Relaxed structures: W2MoReS8

In W2MoReS8, a fraction x of the W atoms was replaced by Nb. Every composition used one cell of 12 atoms with 2 of these sites, and the atoms and the lattice relaxed.

NbWMoReS8 (Pmm2), relaxed in r2SCAN+rVV10 (VASP):
{"group": "Pmm2", "cell": {"a": 3.239, "b": 12.034, "c": 5.57}, "sites": [["Mo", "1c", 0.5, 0, 0.3281], ["Nb", "1b", 0, 0.5, 0.1692], ["Re", "1a", 0, 0, 0.8379], ["S", "2g", 0, 0.1278, 0.1647], ["S", "2g", 0, 0.3716, 0.8276], ["S", "2h", 0.5, 0.1242, 0.6704], ["S", "2h", 0.5, 0.3692, 0.3377], ["W", "1d", 0.5, 0.5, 0.6641]]}

NbWMoReS8 (Pmm2), relaxed in rev-vdW-DF2 (VASP):
{"group": "Pmm2", "cell": {"a": 3.223, "b": 11.941, "c": 5.558}, "sites": [["Mo", "1c", 0.5, 0, 0.3275], ["Nb", "1b", 0, 0.5, 0.1688], ["Re", "1a", 0, 0, 0.8383], ["S", "2g", 0, 0.1305, 0.1648], ["S", "2g", 0, 0.3692, 0.8284], ["S", "2h", 0.5, 0.1271, 0.6693], ["S", "2h", 0.5, 0.367, 0.3379], ["W", "1d", 0.5, 0.5, 0.6648]]}

NbWMoReS8 (Pmm2), relaxed in LDA (SIESTA):
{"group": "Pmm2", "cell": {"a": 3.17, "b": 11.657, "c": 5.479}, "sites": [["Mo", "1c", 0.5, 0, 0.3281], ["Nb", "1b", 0, 0.5, 0.1685], ["Re", "1a", 0, 0, 0.8381], ["S", "2g", 0, 0.1338, 0.1645], ["S", "2g", 0, 0.3663, 0.8282], ["S", "2h", 0.5, 0.1306, 0.6693], ["S", "2h", 0.5, 0.3639, 0.3382], ["W", "1d", 0.5, 0.5, 0.6648]]}

Nb2MoReS8 (Pmm2), relaxed in r2SCAN+rVV10 (VASP):
{"group": "Pmm2", "cell": {"a": 3.279, "b": 12.062, "c": 5.63}, "sites": [["Mo", "1c", 0.5, 0, 0.3302], ["Nb", "1b", 0, 0.5, 0.1708], ["Nb", "1d", 0.5, 0.5, 0.6601], ["Re", "1a", 0, 0, 0.8378], ["S", "2g", 0, 0.1263, 0.1652], ["S", "2g", 0, 0.3707, 0.8327], ["S", "2h", 0.5, 0.1229, 0.6721], ["S", "2h", 0.5, 0.3681, 0.3306]]}

Nb2MoReS8 (Pmm2), relaxed in rev-vdW-DF2 (VASP):
{"group": "Pmm2", "cell": {"a": 3.265, "b": 11.959, "c": 5.61}, "sites": [["Mo", "1c", 0.5, 0, 0.33], ["Nb", "1b", 0, 0.5, 0.1661], ["Nb", "1d", 0.5, 0.5, 0.665], ["Re", "1a", 0, 0, 0.8381], ["S", "2g", 0, 0.129, 0.1656], ["S", "2g", 0, 0.3672, 0.8317], ["S", "2h", 0.5, 0.1258, 0.6714], ["S", "2h", 0.5, 0.3669, 0.3316]]}

Nb2MoReS8 (Pmm2), relaxed in LDA (SIESTA):
{"group": "Pmm2", "cell": {"a": 3.211, "b": 11.669, "c": 5.53}, "sites": [["Mo", "1c", 0.5, 0, 0.3299], ["Nb", "1b", 0, 0.5, 0.1663], ["Nb", "1d", 0.5, 0.5, 0.6656], ["Re", "1a", 0, 0, 0.8377], ["S", "2g", 0, 0.1323, 0.1648], ["S", "2g", 0, 0.364, 0.8321], ["S", "2h", 0.5, 0.1292, 0.6712], ["S", "2h", 0.5, 0.3638, 0.3322]]}
